Crystal record: TiZnSi (Cmcm)

TiZnSi was derived from TiGaSi (Cmcm) by replacing Ga by Zn.

Method
Structure relaxed by r2SCAN in a DFT program. Relaxed separately: PBEsol.

Computing times, on virtual CPUs of a shared AMD EPYC server
Method | k-points | One run
r2SCAN | 12×12×11 | 1.7 min on 1 CPU
PBEsol | 12×12×11 | 67 s on 1 CPU
r2SCAN+SOC | 12×12×11 | 1.8 min on 2 CPUs
HSE06 | 10×10×9 | 49 s on 8 CPUs
HSE12 | 10×10×9 | 65 s on 8 CPUs
One run is the wall time to compute the 6-atom cell from scratch, at fixed geometry with those k-points, plus any analysis of its bands, orbitals and charges, which differs between methods.

The plasma energy is the unscreened one, from the bands' slopes on the Fermi surface, which was sampled on a fine grid of its own, and not on the k-mesh. It is not the plasmon's energy, which is shifted by transitions between bands. Among metals that have been measured, Drude fits to optical data mostly come within 10% of such values for simple and noble metals. They are up to about 40% lower for transition metals and their compounds, and lower still for strongly correlated ones. The mean over directions is a root mean square. The resistivity is only the part that phonons cause in a perfect, ordered crystal, by the Boltzmann equation with harmonic phonons and no thermal expansion. In tests, half of 74 compounds measured 1.1 to 2 times r2SCAN's value, or 1.2 to 2.1 times PBEsol's, in part from their defects. A quarter measured more, carbides often several times as much, and a few about a third less than was computed. The mean over directions is the inverse of the mean conductivity, and is near a polycrystal's value.

Structure
Orthorhombic, Cmcm (No. 63), with a = 3.661 Å, b = 13.767 Å, c = 3.550 Å
Si 4c (0, 0.5675, 1/4)
Ti 4c (0, 0.0846, 3/4)
Zn 4c (0, 0.2494, 1/4)

Stability
At 0 K, PBEsol finds no imaginary vibration in a supercell of 384 atoms.

Properties
Method | Formation energy (eV/atom) | Volume per atom (Å³) | Resistivity from phonons at 300 K (mean over directions), in μΩ cm | Drude plasma energy (mean over directions), in eV
r2SCAN | −0.355 | 14.91 | n/a | 4.03
PBEsol | −0.408 | 14.58 | 44.7 | 3.88

It has no band gap in r2SCAN, and the states at the Fermi level are mainly Ti d. It has none in HSE06 or HSE12 either.